Relaxed structures: MgScTiS4

The amount of F in MgScTiS4 was varied, by putting it in place of one S atom (next to 1 Mg, 1 Sc and 2 Ti) in cells of 28 and 14 atoms. In each cell the atoms and the lattice relaxed.

F substituting for S (next to 1 Mg, 1 Sc and 2 Ti) in MgScTiS4 (Imma), 6.25% F, spin-polarized, relaxed in r2SCAN:
28
Lattice="-7.4257 0 0 0 -7.502 -0.0808 0 0.112 10.369" pbc="T T T"
Sc 0 -3.888 0.105
S -5.677 -1.983 0.178
S -1.749 -1.983 0.178
Mg -3.713 -5.398 1.138
F 0 -4.163 2.21
S -3.713 -7.358 2.575
S -3.713 -3.476 2.625
Ti -5.317 -1.611 2.623
Ti -2.108 -1.611 2.623
S 0 -0.243 2.569
Mg 0 -5.527 3.606
Sc -3.713 -7.405 5.126
S -5.453 -1.783 5.074
S -1.972 -1.783 5.074
S -5.519 -5.5 5.179
S -1.907 -5.5 5.179
Sc -3.713 -3.685 5.206
Mg 0 -1.809 6.486
S 0 -7.271 7.721
S -3.713 -7.232 7.694
Ti -5.579 -5.542 7.679
Ti -1.847 -5.542 7.679
S -3.713 -3.843 7.741
S 0 -3.829 7.855
Mg -3.713 -1.799 9.087
S -5.686 -5.603 10.2
S -1.74 -5.603 10.2
Sc 0 0.012 10.343

F substituting for S (next to 1 Mg, 1 Sc and 2 Ti) in MgScTiS4 (Imma), 6.25% F, spin-polarized, relaxed in PBEsol (doubtful: the result may have an error that comes from the set-up or the analysis):
28
Lattice="-7.2828 0 0 0 -7.4723 -0.1111 0 0.1547 10.2514" pbc="T T T"
Sc 0 -3.95 0.042
S -5.572 -2.023 0.254
S -1.711 -2.023 0.254
Mg -3.641 -5.257 1.063
F 0 -4.222 2.107
S -3.641 -7.232 2.493
S 0 -0.264 2.548
S -3.641 -3.404 2.588
Ti -5.134 -1.537 2.637
Ti -2.149 -1.537 2.637
Mg 0 -5.537 3.512
S -5.382 -1.715 5.001
S -1.901 -1.715 5.001
Sc -3.641 -7.299 5.063
S -5.403 -5.432 5.092
S -1.88 -5.432 5.092
Sc -3.641 -3.569 5.1
Mg 0 -1.775 6.501
Ti -5.35 -5.508 7.514
Ti -1.933 -5.508 7.514
S -3.641 -7.242 7.585
S 0 -7.145 7.59
S -3.641 -3.77 7.65
S 0 -3.858 7.729
Mg -3.641 -1.777 9.057
S -5.554 -5.598 10.001
S -1.729 -5.598 10.001
Sc 0 0.012 10.229

F substituting for S (next to 1 Mg, 1 Sc and 2 Ti) in MgScTiS4 (Imma), 12.5% F, spin-polarized, relaxed in r2SCAN:
14
Lattice="7.5012 0 0 3.7506 3.8302 5.1824 3.7506 -3.648 5.0487" pbc="T T T"
Ti 2.13 -1.612 2.54
Ti 5.371 -1.612 2.54
S 7.501 -0.253 2.591
S 3.751 0.139 2.704
Mg 7.501 1.994 3.684
S 5.479 -1.825 5.02
S 9.523 -1.825 5.02
Sc 11.252 3.751 5.215
Sc 11.252 0.023 5.278
S 5.559 1.927 5.256
S 9.443 1.927 5.256
Mg 7.501 -1.589 6.273
F 11.252 -0.212 7.407
S 7.501 0.353 7.719

F substituting for S (next to 1 Mg, 1 Sc and 2 Ti) in MgScTiS4 (Imma), 12.5% F, spin-polarized, relaxed in PBEsol (doubtful: the result may have an error that comes from the set-up or the analysis):
14
Lattice="7.4177 0 0 3.7089 3.8932 5.1184 3.7089 -3.5843 4.8949" pbc="T T T"
Ti 2.227 -1.51 2.476
Ti 5.191 -1.51 2.476
S 7.418 -0.314 2.58
S 3.709 0.29 2.602
Mg 7.418 1.916 3.639
S 5.403 -1.788 4.859
S 9.433 -1.788 4.859
Sc 11.127 0.06 5.194
S 5.495 1.961 5.213
S 9.34 1.961 5.213
Sc 11.127 3.795 5.163
Mg 7.418 -1.332 6.025
F 11.127 -0.235 7.235
S 7.418 0.502 7.552
